Relaxed structures: Ta2WSiC4

Biaxial strain was applied to Ta2WSiC4 in the (0001) plane. Positive strain is tensile. Indices refer to the conventional cell of the ordered crystal (P3m1). The atoms and the rest of the lattice relaxed, so that the only stress is the imposed one.

Ta2WSiC4 (P3m1), relaxed in LDA (VASP):
{"group": "P3m1", "cell": {"a": 3.222, "c": 11.165}, "sites": [["C", "1a", 0, 0, 0.5184], ["C", "1a", 0, 0, 0.9979], ["C", "1b", "1/3", "2/3", 0.2591], ["C", "1c", "2/3", "1/3", 0.7382], ["Si", "1a", 0, 0, 0.6883], ["Ta", "1a", 0, 0, 0.1852], ["Ta", "1c", "2/3", "1/3", 0.9297], ["W", "1b", "1/3", "2/3", 0.4353]]}

Ta2WSiC4 (P3m1), relaxed in r2SCAN+SOC (our DFT code):
{"group": "P3m1", "cell": {"a": 3.249, "c": 11.222}, "sites": [["C", "1a", 0, 0, 0.5177], ["C", "1a", 0, 0, 0.9977], ["C", "1b", "1/3", "2/3", 0.2598], ["C", "1c", "2/3", "1/3", 0.7378], ["Si", "1a", 0, 0, 0.6875], ["Ta", "1a", 0, 0, 0.1853], ["Ta", "1c", "2/3", "1/3", 0.9305], ["W", "1b", "1/3", "2/3", 0.4357]]}

Ta2WSiC4 (P3m1), relaxed in HSEsol (our DFT code):
{"group": "P3m1", "cell": {"a": 3.225, "c": 11.155}, "sites": [["C", "1a", 0, 0, 0.5177], ["C", "1a", 0, 0, 0.9978], ["C", "1b", "1/3", "2/3", 0.26], ["C", "1c", "2/3", "1/3", 0.7379], ["Si", "1a", 0, 0, 0.6881], ["Ta", "1a", 0, 0, 0.1852], ["Ta", "1c", "2/3", "1/3", 0.9302], ["W", "1b", "1/3", "2/3", 0.4351]]}

Ta2WSiC4 (P3m1), -1.6% biaxial strain in the (0001) plane, relaxed in r2SCAN (our DFT code):
{"group": "P3m1", "cell": {"a": 3.199, "c": 11.368}, "sites": [["C", "1a", 0, 0, 0.5202], ["C", "1a", 0, 0, 0.9982], ["C", "1b", "1/3", "2/3", 0.2616], ["C", "1c", "2/3", "1/3", 0.7376], ["Si", "1a", 0, 0, 0.6874], ["Ta", "1a", 0, 0, 0.1837], ["Ta", "1c", "2/3", "1/3", 0.9279], ["W", "1b", "1/3", "2/3", 0.4354]]}

Ta2WSiC4 (P3m1), -1.6% biaxial strain in the (0001) plane, relaxed in PBEsol (our DFT code):
{"group": "P3m1", "cell": {"a": 3.182, "c": 11.355}, "sites": [["C", "1a", 0, 0, 0.5206], ["C", "1a", 0, 0, 0.9984], ["C", "1b", "1/3", "2/3", 0.2615], ["C", "1c", "2/3", "1/3", 0.7381], ["Si", "1a", 0, 0, 0.6879], ["Ta", "1a", 0, 0, 0.1833], ["Ta", "1c", "2/3", "1/3", 0.9272], ["W", "1b", "1/3", "2/3", 0.435]]}

Ta2WSiC4 (P3m1), -1.6% biaxial strain in the (0001) plane, relaxed in LDA (VASP):
{"group": "P3m1", "cell": {"a": 3.17, "c": 11.322}, "sites": [["C", "1a", 0, 0, 0.5211], ["C", "1a", 0, 0, 0.9984], ["C", "1b", "1/3", "2/3", 0.261], ["C", "1c", "2/3", "1/3", 0.7381], ["Si", "1a", 0, 0, 0.6881], ["Ta", "1a", 0, 0, 0.1832], ["Ta", "1c", "2/3", "1/3", 0.927], ["W", "1b", "1/3", "2/3", 0.4351]]}

Ta2WSiC4 (P3m1), -1.6% biaxial strain in the (0001) plane, relaxed in r2SCAN+SOC (our DFT code):
{"group": "P3m1", "cell": {"a": 3.197, "c": 11.365}, "sites": [["C", "1a", 0, 0, 0.5202], ["C", "1a", 0, 0, 0.9982], ["C", "1b", "1/3", "2/3", 0.2616], ["C", "1c", "2/3", "1/3", 0.7376], ["Si", "1a", 0, 0, 0.6874], ["Ta", "1a", 0, 0, 0.1836], ["Ta", "1c", "2/3", "1/3", 0.928], ["W", "1b", "1/3", "2/3", 0.4355]]}

Ta2WSiC4 (P3m1), -1.6% biaxial strain in the (0001) plane, relaxed in OFR2 (VASP):
{"group": "P3m1", "cell": {"a": 3.195, "c": 11.407}, "sites": [["C", "1a", 0, 0, 0.5206], ["C", "1a", 0, 0, 0.9986], ["C", "1b", "1/3", "2/3", 0.2615], ["C", "1c", "2/3", "1/3", 0.738], ["Si", "1a", 0, 0, 0.6876], ["Ta", "1a", 0, 0, 0.1832], ["Ta", "1c", "2/3", "1/3", 0.9273], ["W", "1b", "1/3", "2/3", 0.4352]]}

Ta2WSiC4 (P3m1), -1.6% biaxial strain in the (0001) plane, relaxed in HSEsol (our DFT code):
{"group": "P3m1", "cell": {"a": 3.173, "c": 11.301}, "sites": [["C", "1a", 0, 0, 0.5205], ["C", "1a", 0, 0, 0.9981], ["C", "1b", "1/3", "2/3", 0.2618], ["C", "1c", "2/3", "1/3", 0.738], ["Si", "1a", 0, 0, 0.6878], ["Ta", "1a", 0, 0, 0.1833], ["Ta", "1c", "2/3", "1/3", 0.9277], ["W", "1b", "1/3", "2/3", 0.4348]]}

Ta2WSiC4 (P3m1), -1.6% biaxial strain in the (0001) plane, relaxed in HSE06 (our DFT code):
{"group": "P3m1", "cell": {"a": 3.19, "c": 11.348}, "sites": [["C", "1a", 0, 0, 0.5203], ["C", "1a", 0, 0, 0.9982], ["C", "1b", "1/3", "2/3", 0.2618], ["C", "1c", "2/3", "1/3", 0.7378], ["Si", "1a", 0, 0, 0.6876], ["Ta", "1a", 0, 0, 0.1836], ["Ta", "1c", "2/3", "1/3", 0.9278], ["W", "1b", "1/3", "2/3", 0.4349]]}

Ta2WSiC4 (P3m1), -0.8% biaxial strain in the (0001) plane, relaxed in r2SCAN (our DFT code):
{"group": "P3m1", "cell": {"a": 3.225, "c": 11.297}, "sites": [["C", "1a", 0, 0, 0.519], ["C", "1a", 0, 0, 0.9979], ["C", "1b", "1/3", "2/3", 0.2608], ["C", "1c", "2/3", "1/3", 0.7377], ["Si", "1a", 0, 0, 0.6875], ["Ta", "1a", 0, 0, 0.1845], ["Ta", "1c", "2/3", "1/3", 0.9292], ["W", "1b", "1/3", "2/3", 0.4355]]}

Ta2WSiC4 (P3m1), -0.8% biaxial strain in the (0001) plane, relaxed in PBEsol (our DFT code):
{"group": "P3m1", "cell": {"a": 3.208, "c": 11.279}, "sites": [["C", "1a", 0, 0, 0.5194], ["C", "1a", 0, 0, 0.9981], ["C", "1b", "1/3", "2/3", 0.2605], ["C", "1c", "2/3", "1/3", 0.7381], ["Si", "1a", 0, 0, 0.6881], ["Ta", "1a", 0, 0, 0.1842], ["Ta", "1c", "2/3", "1/3", 0.9285], ["W", "1b", "1/3", "2/3", 0.4351]]}

Ta2WSiC4 (P3m1), -0.8% biaxial strain in the (0001) plane, relaxed in LDA (VASP):
{"group": "P3m1", "cell": {"a": 3.196, "c": 11.244}, "sites": [["C", "1a", 0, 0, 0.5198], ["C", "1a", 0, 0, 0.9981], ["C", "1b", "1/3", "2/3", 0.2601], ["C", "1c", "2/3", "1/3", 0.7382], ["Si", "1a", 0, 0, 0.6882], ["Ta", "1a", 0, 0, 0.1841], ["Ta", "1c", "2/3", "1/3", 0.9283], ["W", "1b", "1/3", "2/3", 0.4352]]}

Ta2WSiC4 (P3m1), -0.8% biaxial strain in the (0001) plane, relaxed in r2SCAN+SOC (our DFT code):
{"group": "P3m1", "cell": {"a": 3.223, "c": 11.294}, "sites": [["C", "1a", 0, 0, 0.519], ["C", "1a", 0, 0, 0.9979], ["C", "1b", "1/3", "2/3", 0.2607], ["C", "1c", "2/3", "1/3", 0.7377], ["Si", "1a", 0, 0, 0.6875], ["Ta", "1a", 0, 0, 0.1844], ["Ta", "1c", "2/3", "1/3", 0.9292], ["W", "1b", "1/3", "2/3", 0.4356]]}

Ta2WSiC4 (P3m1), -0.8% biaxial strain in the (0001) plane, relaxed in OFR2 (VASP):
{"group": "P3m1", "cell": {"a": 3.221, "c": 11.333}, "sites": [["C", "1a", 0, 0, 0.5194], ["C", "1a", 0, 0, 0.9983], ["C", "1b", "1/3", "2/3", 0.2606], ["C", "1c", "2/3", "1/3", 0.7381], ["Si", "1a", 0, 0, 0.6877], ["Ta", "1a", 0, 0, 0.184], ["Ta", "1c", "2/3", "1/3", 0.9286], ["W", "1b", "1/3", "2/3", 0.4353]]}

Ta2WSiC4 (P3m1), -0.8% biaxial strain in the (0001) plane, relaxed in HSEsol (our DFT code):
{"group": "P3m1", "cell": {"a": 3.199, "c": 11.23}, "sites": [["C", "1a", 0, 0, 0.5192], ["C", "1a", 0, 0, 0.9979], ["C", "1b", "1/3", "2/3", 0.2609], ["C", "1c", "2/3", "1/3", 0.738], ["Si", "1a", 0, 0, 0.6879], ["Ta", "1a", 0, 0, 0.1842], ["Ta", "1c", "2/3", "1/3", 0.9289], ["W", "1b", "1/3", "2/3", 0.4349]]}

Ta2WSiC4 (P3m1), -0.8% biaxial strain in the (0001) plane, relaxed in HSE06 (our DFT code):
{"group": "P3m1", "cell": {"a": 3.216, "c": 11.279}, "sites": [["C", "1a", 0, 0, 0.5191], ["C", "1a", 0, 0, 0.998], ["C", "1b", "1/3", "2/3", 0.261], ["C", "1c", "2/3", "1/3", 0.7378], ["Si", "1a", 0, 0, 0.6877], ["Ta", "1a", 0, 0, 0.1844], ["Ta", "1c", "2/3", "1/3", 0.9291], ["W", "1b", "1/3", "2/3", 0.4351]]}

Ta2WSiC4 (P3m1), +0.8% biaxial strain in the (0001) plane, relaxed in r2SCAN (our DFT code):
{"group": "P3m1", "cell": {"a": 3.277, "c": 11.148}, "sites": [["C", "1a", 0, 0, 0.5163], ["C", "1a", 0, 0, 0.9976], ["C", "1b", "1/3", "2/3", 0.259], ["C", "1c", "2/3", "1/3", 0.7379], ["Si", "1a", 0, 0, 0.6874], ["Ta", "1a", 0, 0, 0.1865], ["Ta", "1c", "2/3", "1/3", 0.9317], ["W", "1b", "1/3", "2/3", 0.4357]]}

Ta2WSiC4 (P3m1), +0.8% biaxial strain in the (0001) plane, relaxed in PBEsol (our DFT code):
{"group": "P3m1", "cell": {"a": 3.26, "c": 11.121}, "sites": [["C", "1a", 0, 0, 0.5165], ["C", "1a", 0, 0, 0.9979], ["C", "1b", "1/3", "2/3", 0.2585], ["C", "1c", "2/3", "1/3", 0.7382], ["Si", "1a", 0, 0, 0.6881], ["Ta", "1a", 0, 0, 0.1864], ["Ta", "1c", "2/3", "1/3", 0.9311], ["W", "1b", "1/3", "2/3", 0.4353]]}

Ta2WSiC4 (P3m1), +0.8% biaxial strain in the (0001) plane, relaxed in LDA (VASP):
{"group": "P3m1", "cell": {"a": 3.248, "c": 11.083}, "sites": [["C", "1a", 0, 0, 0.5169], ["C", "1a", 0, 0, 0.9979], ["C", "1b", "1/3", "2/3", 0.258], ["C", "1c", "2/3", "1/3", 0.7382], ["Si", "1a", 0, 0, 0.6883], ["Ta", "1a", 0, 0, 0.1864], ["Ta", "1c", "2/3", "1/3", 0.931], ["W", "1b", "1/3", "2/3", 0.4354]]}

Ta2WSiC4 (P3m1), +0.8% biaxial strain in the (0001) plane, relaxed in r2SCAN+SOC (our DFT code):
{"group": "P3m1", "cell": {"a": 3.275, "c": 11.147}, "sites": [["C", "1a", 0, 0, 0.5163], ["C", "1a", 0, 0, 0.9976], ["C", "1b", "1/3", "2/3", 0.2589], ["C", "1c", "2/3", "1/3", 0.7379], ["Si", "1a", 0, 0, 0.6875], ["Ta", "1a", 0, 0, 0.1864], ["Ta", "1c", "2/3", "1/3", 0.9317], ["W", "1b", "1/3", "2/3", 0.4358]]}

Ta2WSiC4 (P3m1), +0.8% biaxial strain in the (0001) plane, relaxed in OFR2 (VASP):
{"group": "P3m1", "cell": {"a": 3.273, "c": 11.177}, "sites": [["C", "1a", 0, 0, 0.5166], ["C", "1a", 0, 0, 0.9979], ["C", "1b", "1/3", "2/3", 0.2587], ["C", "1c", "2/3", "1/3", 0.7383], ["Si", "1a", 0, 0, 0.6877], ["Ta", "1a", 0, 0, 0.1861], ["Ta", "1c", "2/3", "1/3", 0.9313], ["W", "1b", "1/3", "2/3", 0.4355]]}

Ta2WSiC4 (P3m1), +0.8% biaxial strain in the (0001) plane, relaxed in HSEsol (our DFT code):
{"group": "P3m1", "cell": {"a": 3.25, "c": 11.077}, "sites": [["C", "1a", 0, 0, 0.5162], ["C", "1a", 0, 0, 0.9977], ["C", "1b", "1/3", "2/3", 0.2591], ["C", "1c", "2/3", "1/3", 0.7379], ["Si", "1a", 0, 0, 0.6881], ["Ta", "1a", 0, 0, 0.1863], ["Ta", "1c", "2/3", "1/3", 0.9315], ["W", "1b", "1/3", "2/3", 0.4352]]}

Ta2WSiC4 (P3m1), +0.8% biaxial strain in the (0001) plane, relaxed in HSE06 (our DFT code):
{"group": "P3m1", "cell": {"a": 3.267, "c": 11.129}, "sites": [["C", "1a", 0, 0, 0.5162], ["C", "1a", 0, 0, 0.9977], ["C", "1b", "1/3", "2/3", 0.2592], ["C", "1c", "2/3", "1/3", 0.7378], ["Si", "1a", 0, 0, 0.6878], ["Ta", "1a", 0, 0, 0.1864], ["Ta", "1c", "2/3", "1/3", 0.9316], ["W", "1b", "1/3", "2/3", 0.4353]]}

Ta2WSiC4 (P3m1), +1.6% biaxial strain in the (0001) plane, relaxed in r2SCAN (our DFT code):
{"group": "P3m1", "cell": {"a": 3.303, "c": 11.068}, "sites": [["C", "1a", 0, 0, 0.5147], ["C", "1a", 0, 0, 0.9976], ["C", "1b", "1/3", "2/3", 0.2578], ["C", "1c", "2/3", "1/3", 0.7379], ["Si", "1a", 0, 0, 0.6873], ["Ta", "1a", 0, 0, 0.1878], ["Ta", "1c", "2/3", "1/3", 0.9329], ["W", "1b", "1/3", "2/3", 0.4358]]}

Ta2WSiC4 (P3m1), +1.6% biaxial strain in the (0001) plane, relaxed in PBEsol (our DFT code):
{"group": "P3m1", "cell": {"a": 3.286, "c": 11.036}, "sites": [["C", "1a", 0, 0, 0.5148], ["C", "1a", 0, 0, 0.998], ["C", "1b", "1/3", "2/3", 0.2572], ["C", "1c", "2/3", "1/3", 0.7382], ["Si", "1a", 0, 0, 0.6881], ["Ta", "1a", 0, 0, 0.1879], ["Ta", "1c", "2/3", "1/3", 0.9324], ["W", "1b", "1/3", "2/3", 0.4353]]}

Ta2WSiC4 (P3m1), +1.6% biaxial strain in the (0001) plane, relaxed in LDA (VASP):
{"group": "P3m1", "cell": {"a": 3.274, "c": 10.996}, "sites": [["C", "1a", 0, 0, 0.5151], ["C", "1a", 0, 0, 0.9981], ["C", "1b", "1/3", "2/3", 0.2567], ["C", "1c", "2/3", "1/3", 0.7382], ["Si", "1a", 0, 0, 0.6882], ["Ta", "1a", 0, 0, 0.188], ["Ta", "1c", "2/3", "1/3", 0.9324], ["W", "1b", "1/3", "2/3", 0.4354]]}

Ta2WSiC4 (P3m1), +1.6% biaxial strain in the (0001) plane, relaxed in r2SCAN+SOC (our DFT code):
{"group": "P3m1", "cell": {"a": 3.301, "c": 11.07}, "sites": [["C", "1a", 0, 0, 0.5148], ["C", "1a", 0, 0, 0.9976], ["C", "1b", "1/3", "2/3", 0.2577], ["C", "1c", "2/3", "1/3", 0.738], ["Si", "1a", 0, 0, 0.6875], ["Ta", "1a", 0, 0, 0.1877], ["Ta", "1c", "2/3", "1/3", 0.933], ["W", "1b", "1/3", "2/3", 0.4358]]}

Ta2WSiC4 (P3m1), +1.6% biaxial strain in the (0001) plane, relaxed in OFR2 (VASP):
{"group": "P3m1", "cell": {"a": 3.299, "c": 11.094}, "sites": [["C", "1a", 0, 0, 0.5149], ["C", "1a", 0, 0, 0.998], ["C", "1b", "1/3", "2/3", 0.2574], ["C", "1c", "2/3", "1/3", 0.7383], ["Si", "1a", 0, 0, 0.6877], ["Ta", "1a", 0, 0, 0.1876], ["Ta", "1c", "2/3", "1/3", 0.9326], ["W", "1b", "1/3", "2/3", 0.4355]]}

Ta2WSiC4 (P3m1), +1.6% biaxial strain in the (0001) plane, relaxed in HSEsol (our DFT code):
{"group": "P3m1", "cell": {"a": 3.276, "c": 10.997}, "sites": [["C", "1a", 0, 0, 0.5147], ["C", "1a", 0, 0, 0.9977], ["C", "1b", "1/3", "2/3", 0.2579], ["C", "1c", "2/3", "1/3", 0.7379], ["Si", "1a", 0, 0, 0.688], ["Ta", "1a", 0, 0, 0.1876], ["Ta", "1c", "2/3", "1/3", 0.9328], ["W", "1b", "1/3", "2/3", 0.4353]]}

Ta2WSiC4 (P3m1), +1.6% biaxial strain in the (0001) plane, relaxed in HSE06 (our DFT code):
{"group": "P3m1", "cell": {"a": 3.293, "c": 11.05}, "sites": [["C", "1a", 0, 0, 0.5147], ["C", "1a", 0, 0, 0.9976], ["C", "1b", "1/3", "2/3", 0.2581], ["C", "1c", "2/3", "1/3", 0.7379], ["Si", "1a", 0, 0, 0.6878], ["Ta", "1a", 0, 0, 0.1877], ["Ta", "1c", "2/3", "1/3", 0.9328], ["W", "1b", "1/3", "2/3", 0.4354]]}

Ta2WSiC4 (P3m1), +1.6% biaxial strain in the (0001) plane, other dimensions held, relaxed in r2SCAN (our DFT code):
{"group": "P3m1", "cell": {"a": 3.303, "c": 11.224}, "sites": [["C", "1a", 0, 0, 0.5153], ["C", "1a", 0, 0, 0.9978], ["C", "1b", "1/3", "2/3", 0.2588], ["C", "1c", "2/3", "1/3", 0.7384], ["Si", "1a", 0, 0, 0.687], ["Ta", "1a", 0, 0, 0.187], ["Ta", "1c", "2/3", "1/3", 0.9324], ["W", "1b", "1/3", "2/3", 0.4354]]}

Ta2WSiC4 (P3m1), +1.6% biaxial strain in the (0001) plane, other dimensions held, relaxed in PBEsol (our DFT code):
{"group": "P3m1", "cell": {"a": 3.286, "c": 11.202}, "sites": [["C", "1a", 0, 0, 0.5155], ["C", "1a", 0, 0, 0.9981], ["C", "1b", "1/3", "2/3", 0.2582], ["C", "1c", "2/3", "1/3", 0.7388], ["Si", "1a", 0, 0, 0.6877], ["Ta", "1a", 0, 0, 0.1869], ["Ta", "1c", "2/3", "1/3", 0.9318], ["W", "1b", "1/3", "2/3", 0.4349]]}

Ta2WSiC4 (P3m1), +1.6% biaxial strain in the (0001) plane, other dimensions held, relaxed in LDA (VASP):
{"group": "P3m1", "cell": {"a": 3.274, "c": 11.165}, "sites": [["C", "1a", 0, 0, 0.5158], ["C", "1a", 0, 0, 0.9982], ["C", "1b", "1/3", "2/3", 0.2578], ["C", "1c", "2/3", "1/3", 0.7388], ["Si", "1a", 0, 0, 0.6878], ["Ta", "1a", 0, 0, 0.187], ["Ta", "1c", "2/3", "1/3", 0.9318], ["W", "1b", "1/3", "2/3", 0.4349]]}

Ta2WSiC4 (P3m1), +1.6% biaxial strain in the (0001) plane, other dimensions held, relaxed in r2SCAN+SOC (our DFT code):
{"group": "P3m1", "cell": {"a": 3.301, "c": 11.222}, "sites": [["C", "1a", 0, 0, 0.5153], ["C", "1a", 0, 0, 0.9978], ["C", "1b", "1/3", "2/3", 0.2586], ["C", "1c", "2/3", "1/3", 0.7384], ["Si", "1a", 0, 0, 0.6871], ["Ta", "1a", 0, 0, 0.1869], ["Ta", "1c", "2/3", "1/3", 0.9325], ["W", "1b", "1/3", "2/3", 0.4354]]}

Ta2WSiC4 (P3m1), +1.6% biaxial strain in the (0001) plane, other dimensions held, relaxed in OFR2 (VASP):
{"group": "P3m1", "cell": {"a": 3.299, "c": 11.256}, "sites": [["C", "1a", 0, 0, 0.5155], ["C", "1a", 0, 0, 0.9982], ["C", "1b", "1/3", "2/3", 0.2584], ["C", "1c", "2/3", "1/3", 0.7388], ["Si", "1a", 0, 0, 0.6873], ["Ta", "1a", 0, 0, 0.1867], ["Ta", "1c", "2/3", "1/3", 0.9321], ["W", "1b", "1/3", "2/3", 0.435]]}

Ta2WSiC4 (P3m1), +1.6% biaxial strain in the (0001) plane, other dimensions held, relaxed in HSEsol (our DFT code):
{"group": "P3m1", "cell": {"a": 3.276, "c": 11.154}, "sites": [["C", "1a", 0, 0, 0.5152], ["C", "1a", 0, 0, 0.998], ["C", "1b", "1/3", "2/3", 0.2589], ["C", "1c", "2/3", "1/3", 0.7384], ["Si", "1a", 0, 0, 0.6877], ["Ta", "1a", 0, 0, 0.1868], ["Ta", "1c", "2/3", "1/3", 0.9323], ["W", "1b", "1/3", "2/3", 0.4348]]}

Ta2WSiC4 (P3m1), +1.6% biaxial strain in the (0001) plane, other dimensions held, relaxed in HSE06 (our DFT code):
{"group": "P3m1", "cell": {"a": 3.293, "c": 11.204}, "sites": [["C", "1a", 0, 0, 0.5152], ["C", "1a", 0, 0, 0.9979], ["C", "1b", "1/3", "2/3", 0.259], ["C", "1c", "2/3", "1/3", 0.7383], ["Si", "1a", 0, 0, 0.6874], ["Ta", "1a", 0, 0, 0.1869], ["Ta", "1c", "2/3", "1/3", 0.9323], ["W", "1b", "1/3", "2/3", 0.4349]]}
